Relaxed structures from a DFT study of Al on Si's site in Si2ON2 (Cmc21)

They can include metastable forms and reference structures, such as a clean host or a free molecule. Learned potentials proposed many of the starting structures, and made any amorphous part.

A periodic cell (AlN32O16Si31, net moment 1 μB), relaxed in DD-RSH-CAM:
80
Lattice="8.8846 -5.5009 0 -8.8846 -5.5009 0 0 -5.5009 -9.712" pbc="T T T"
Si -1.575 -10.198 -9.71
Si 1.575 -10.185 -9.709
Si 7.253 -10.15 -9.69
Si 2.843 -7.437 -9.702
O 4.478 -12.672 -9.537
O -4.468 -12.635 -9.543
O 0.001 -9.939 -9.501
O -0.119 -15.278 -9.439
N -2.575 -14.429 -8.94
N 2.511 -14.358 -8.902
N -6.919 -11.738 -8.913
N -1.996 -11.683 -8.945
N 1.987 -11.688 -8.94
N 6.901 -11.669 -8.933
N 2.483 -8.957 -8.948
N -2.441 -8.927 -8.944
Si -1.581 -11.83 -7.286
Si 1.572 -11.821 -7.272
Si -2.831 -9.069 -7.283
Si 2.855 -9.069 -7.277
Si 5.987 -9.064 -7.269
Si -1.577 -6.305 -7.275
Si 1.573 -6.332 -7.288
Si -5.986 -9.072 -7.194
O -0.002 -12.099 -7.097
O -4.419 -9.348 -7.105
O 4.42 -9.328 -7.019
O -0.007 -6.557 -7.041
N -2.465 -13.076 -6.507
N 2.458 -13.081 -6.507
N -6.889 -10.333 -6.507
N -1.966 -10.333 -6.513
N 1.969 -10.331 -6.52
N 6.88 -10.322 -6.508
N -2.454 -7.58 -6.512
N 2.443 -7.587 -6.502
Si 1.579 -10.189 -4.851
Si -2.865 -7.437 -4.852
Si 2.872 -7.435 -4.856
Si -1.585 -4.682 -4.852
Si -1.568 -10.182 -4.848
Si -6.024 -7.44 -4.845
Si 6.022 -7.426 -4.845
Si 1.568 -4.692 -4.849
O -4.446 -7.193 -4.66
O 4.446 -7.157 -4.651
O -0.005 -4.434 -4.654
O 0.005 -9.915 -4.645
N -1.978 -11.669 -4.08
N 1.972 -11.696 -4.116
N -6.434 -8.934 -4.086
N -2.456 -8.925 -4.085
N 2.481 -8.929 -4.108
N 6.435 -8.918 -4.083
N -1.997 -6.172 -4.083
N 1.98 -6.179 -4.086
Si -2.876 -9.071 -2.425
Si 2.877 -9.087 -2.447
Si -7.296 -6.313 -2.448
Si -1.583 -6.327 -2.425
Si 1.571 -6.328 -2.431
Si 7.317 -6.306 -2.417
Si -2.849 -3.564 -2.423
Si 2.854 -3.572 -2.422
O 0.008 -12.054 -2.226
O -4.455 -9.325 -2.237
O 4.46 -9.294 -2.22
O -0.003 -6.588 -2.232
N 2.01 -10.339 -1.751
N -6.452 -7.594 -1.659
N -2.465 -7.582 -1.656
N 2.47 -7.578 -1.668
N 6.467 -7.586 -1.653
N -1.981 -4.835 -1.656
N 1.981 -4.842 -1.654
N -2.019 -10.333 -1.648
Si -2.903 -7.431 0.001
Si 2.916 -7.348 -0.043
Al -7.414 -4.721 -0.043
Si -2.82 -1.932 0

A periodic cell (AlN32O16Si31, charge -1), relaxed in DD-RSH-CAM:
80
Lattice="8.8846 -5.5009 0 -8.8846 -5.5009 0 0 -5.5009 -9.712" pbc="T T T"
Si -2.902 -12.927 -9.709
Si 2.897 -12.935 -9.704
Si -1.58 -10.185 -9.704
Si 1.585 -10.199 -9.708
Si 7.265 -10.159 -9.693
Si -2.851 -7.421 -9.71
Si 2.832 -7.434 -9.704
O 4.472 -12.597 -9.553
O -4.469 -12.636 -9.539
O 0.001 -9.938 -9.504
O -0.113 -15.304 -9.449
N -2.569 -14.428 -8.942
N 2.573 -14.382 -8.914
N -1.995 -11.677 -8.939
N 1.986 -11.682 -8.944
N 6.909 -11.676 -8.93
N 2.487 -8.958 -8.949
N -2.464 -8.922 -8.936
N 1.942 -6.254 -8.919
Si -1.573 -11.825 -7.283
Si 1.585 -11.838 -7.286
Si -5.985 -9.065 -7.285
Si -2.848 -9.065 -7.268
Si 2.85 -9.076 -7.278
Si 5.989 -9.066 -7.272
Si -1.567 -6.306 -7.274
Si 1.58 -6.325 -7.289
O 0.002 -12.096 -7.093
O -4.41 -9.326 -7.007
O 4.422 -9.325 -7.02
O -0.002 -6.552 -7.016
N -2.46 -13.077 -6.512
N 2.469 -13.083 -6.506
N -6.873 -10.334 -6.518
N -1.956 -10.328 -6.513
N 1.969 -10.339 -6.522
N 6.885 -10.321 -6.51
N -2.444 -7.573 -6.506
N 2.446 -7.592 -6.507
Si 1.59 -10.194 -4.854
Si -6.019 -7.446 -4.855
Si 2.87 -7.44 -4.861
Si 6.026 -7.428 -4.85
Si -1.573 -4.68 -4.855
Si 1.59 -4.695 -4.866
Si -1.563 -10.181 -4.848
Si -2.861 -7.431 -4.849
O 4.45 -7.169 -4.66
O 0.007 -4.439 -4.669
O 0.011 -9.924 -4.647
O -4.438 -7.188 -4.645
N -1.984 -11.668 -4.084
N 1.974 -11.699 -4.113
N -6.426 -8.936 -4.089
N -2.445 -8.92 -4.083
N 2.484 -8.931 -4.112
N 6.445 -8.916 -4.082
N -1.989 -6.166 -4.08
N 1.99 -6.183 -4.086
Si -2.869 -9.073 -2.424
Si 2.864 -9.087 -2.439
Si -7.3 -6.311 -2.439
Si -1.576 -6.324 -2.42
Si 1.589 -6.334 -2.424
Si 7.314 -6.316 -2.419
Si -2.855 -3.566 -2.423
Si 2.854 -3.57 -2.426
O 0 -12.089 -2.248
O -4.448 -9.323 -2.242
O 4.457 -9.312 -2.241
O 0.002 -6.579 -2.237
N 1.983 -10.334 -1.756
N -2.012 -10.339 -1.654
N -6.444 -7.593 -1.663
N -2.462 -7.581 -1.654
N 2.471 -7.586 -1.662
N 6.452 -7.587 -1.654
N -1.981 -4.832 -1.653
N 1.982 -4.838 -1.66
Al -7.349 -4.648 0

A periodic cell (AlN32O16Si31, net moment 1 μB), relaxed in DD-RSH-CAM:
80
Lattice="8.8846 -5.5009 0 -8.8846 -5.5009 0 0 -5.5009 -9.712" pbc="T T T"
Si -2.878 -12.921 -9.706
Si 2.894 -12.934 -9.709
Si -1.583 -10.183 -9.707
Si 7.236 -10.176 -9.694
O 4.459 -12.607 -9.556
O -4.463 -12.607 -9.507
O -0.003 -9.921 -9.502
O -0.127 -15.388 -9.42
N -2.563 -14.424 -8.947
N 2.562 -14.387 -8.906
N -6.88 -11.725 -8.916
N -1.988 -11.675 -8.937
N 1.982 -11.683 -8.945
N 6.863 -11.679 -8.936
N -2.471 -8.929 -8.936
N 2.465 -8.946 -8.947
Si -1.571 -11.825 -7.278
Si 1.577 -11.834 -7.284
Si -2.848 -9.068 -7.266
Si 2.857 -9.082 -7.271
Si 6 -9.066 -7.274
Si -5.981 -9.048 -7.275
Si -1.589 -6.31 -7.295
Si 1.575 -6.325 -7.203
O 0.002 -12.101 -7.086
O 0.004 -6.585 -7.14
O -4.414 -9.328 -7.007
O 4.427 -9.331 -7.042
N -2.46 -13.079 -6.512
N 2.468 -13.076 -6.506
N -6.871 -10.333 -6.513
N -1.959 -10.329 -6.512
N 1.966 -10.332 -6.524
N 6.898 -10.325 -6.516
N -2.432 -7.576 -6.504
N 2.465 -7.584 -6.502
Si 1.584 -10.19 -4.854
Si -6.013 -7.438 -4.857
Si -1.572 -4.685 -4.856
Si -1.563 -10.181 -4.848
Si -2.859 -7.435 -4.849
Si 2.891 -7.442 -4.844
Si 6.037 -7.428 -4.848
Si 1.591 -4.689 -4.849
O 0.011 -4.442 -4.675
O 0.011 -9.911 -4.642
O -4.436 -7.179 -4.648
O 4.461 -7.16 -4.648
N -1.968 -11.671 -4.084
N 1.971 -11.698 -4.116
N -6.42 -8.932 -4.09
N -2.453 -8.926 -4.08
N 2.491 -8.933 -4.112
N 6.448 -8.921 -4.087
N -1.984 -6.172 -4.083
N 1.991 -6.185 -4.089
Si -7.307 -6.307 -2.452
Si -2.874 -9.072 -2.424
Si 2.879 -9.089 -2.446
Si -1.579 -6.323 -2.422
Si 1.577 -6.344 -2.425
Si 7.313 -6.317 -2.419
Si -2.849 -3.567 -2.427
Si 2.852 -3.589 -2.435
O 0.003 -12.086 -2.221
O -4.455 -9.317 -2.219
O 4.462 -9.318 -2.238
O -0.003 -6.592 -2.23
N 1.99 -10.337 -1.76
N -2.018 -10.338 -1.654
N -6.451 -7.599 -1.665
N -2.471 -7.577 -1.653
N 2.457 -7.598 -1.66
N 6.45 -7.588 -1.656
N -1.979 -4.832 -1.655
N 1.977 -4.845 -1.661
Al 1.503 -10.053 -0.054
Si 1.567 -4.708 -0.001
Si 2.899 -2.007 -0.04
Si -2.868 -1.936 -0.004

A periodic cell (AlN32O16Si31, charge +1, net moment 2 μB), relaxed in DD-RSH-CAM:
80
Lattice="8.8846 -5.5009 0 -8.8846 -5.5009 0 0 -5.5009 -9.712" pbc="T T T"
Al 1.495 -15.553 -9.671
Si -2.878 -12.918 -9.704
Si 2.908 -12.925 -9.701
Si -1.579 -10.187 -9.696
Si 1.563 -10.214 -9.71
Si 7.21 -10.167 -9.706
O 4.469 -12.604 -9.577
O -0.139 -15.35 -9.519
O -4.468 -12.596 -9.518
O -0.001 -9.924 -9.494
N -2.574 -14.421 -8.94
N 2.592 -14.391 -8.905
N -6.88 -11.727 -8.914
N -1.99 -11.676 -8.931
N 1.983 -11.689 -8.947
N 6.881 -11.673 -8.938
N 2.464 -8.951 -8.944
N -2.466 -8.925 -8.936
Si -1.57 -11.827 -7.273
Si 1.573 -11.842 -7.287
Si -5.957 -9.05 -7.264
Si -2.834 -9.069 -7.264
Si 2.86 -9.094 -7.27
Si 5.995 -9.066 -7.266
Si -1.589 -6.307 -7.291
Si 1.577 -6.329 -7.196
O 0.002 -12.115 -7.085
O 0.007 -6.574 -7.143
O -4.399 -9.336 -6.998
O 4.424 -9.336 -7.03
N -2.468 -13.076 -6.51
N 2.476 -13.077 -6.51
N -6.866 -10.331 -6.518
N -1.944 -10.327 -6.51
N 1.959 -10.338 -6.525
N 6.9 -10.324 -6.518
N -2.43 -7.575 -6.505
N 2.464 -7.593 -6.504
Si 1.568 -10.193 -4.869
Si -5.998 -7.44 -4.868
Si -2.853 -7.428 -4.851
Si 2.884 -7.431 -4.852
Si -1.573 -4.685 -4.858
Si 1.584 -4.681 -4.855
Si -1.57 -10.18 -4.845
Si 6.032 -7.436 -4.849
O 0.009 -4.435 -4.676
O 0.007 -9.917 -4.614
O -4.432 -7.17 -4.642
O 4.452 -7.184 -4.63
N -1.979 -11.675 -4.086
N 1.972 -11.697 -4.119
N -6.43 -8.921 -4.089
N -2.458 -8.922 -4.084
N 2.471 -8.933 -4.106
N 6.443 -8.926 -4.082
N -1.979 -6.169 -4.081
N 1.99 -6.179 -4.091
Si 2.941 -9.011 -2.482
Si -7.34 -6.387 -2.494
Si -2.886 -9.059 -2.431
Si -1.578 -6.328 -2.421
Si 1.565 -6.329 -2.432
Si 7.271 -6.301 -2.421
Si -2.823 -3.58 -2.423
Si 2.85 -3.593 -2.44
O -0.013 -11.987 -2.206
O 4.47 -9.355 -2.212
O -4.467 -9.294 -2.219
O -0.002 -6.605 -2.228
N 2.041 -10.352 -1.739
N -2.062 -10.338 -1.655
N -6.462 -7.585 -1.659
N -2.475 -7.575 -1.652
N 2.448 -7.6 -1.659
N 6.46 -7.597 -1.656
N 1.971 -4.839 -1.661
N -1.967 -4.839 -1.647
Si 2.901 -2.016 -0.023
Si -2.853 -1.933 0
